Relaxed structures: Si

Films of Si with (111) faces were cut to different thicknesses. Hydrogen caps every broken bond. The in-plane lattice was held at the bulk's, and all atoms relaxed.

The (111) surface of Si (Fd-3m), 6.3 Å film, hydrogen-capped, relaxed in r2SCAN (GPAW):
6
Lattice="3.8532 0 0 -1.9266 3.337 0 0 0 19.8657" pbc="T T F"
H 0 2.225 6.499
Si 0 2.225 7.995
Si 0 0 8.756
Si 0 0 11.11
Si 1.927 1.112 11.87
H 1.927 1.112 13.367

The (111) surface of Si (Fd-3m), 9.4 Å film, hydrogen-capped, relaxed in r2SCAN (GPAW):
8
Lattice="3.8532 0 0 -1.9266 3.337 0 0 0 23.0063" pbc="T T F"
H 0 2.225 6.496
Si 0 2.225 7.993
Si 0 0 8.753
Si 0 0 11.109
Si 1.927 1.112 11.897
Si 1.927 1.112 14.253
Si 0 2.225 15.013
H 0 2.225 16.51

The (111) surface of Si (Fd-3m), 12.6 Å film, hydrogen-capped, relaxed in r2SCAN (GPAW):
10
Lattice="3.8532 0 0 -1.9266 3.337 0 0 0 26.1469" pbc="T T F"
H 0 2.225 6.494
Si 0 2.225 7.991
Si 0 0 8.751
Si 0 0 11.107
Si 1.927 1.112 11.894
Si 1.927 1.112 14.252
Si 0 2.225 15.039
Si 0 2.225 17.396
Si 0 0 18.156
H 0 0 19.653

The (111) surface of Si (Fd-3m), 15.7 Å film, hydrogen-capped, relaxed in r2SCAN (GPAW):
12
Lattice="3.8532 0 0 -1.9266 3.337 0 0 0 29.2874" pbc="T T F"
H 0 2.225 6.491
Si 0 2.225 7.988
Si 0 0 8.748
Si 0 0 11.105
Si 1.927 1.112 11.892
Si 1.927 1.112 14.251
Si 0 2.225 15.037
Si 0 2.225 17.395
Si 0 0 18.182
Si 0 0 20.539
Si 1.927 1.112 21.299
H 1.927 1.112 22.796
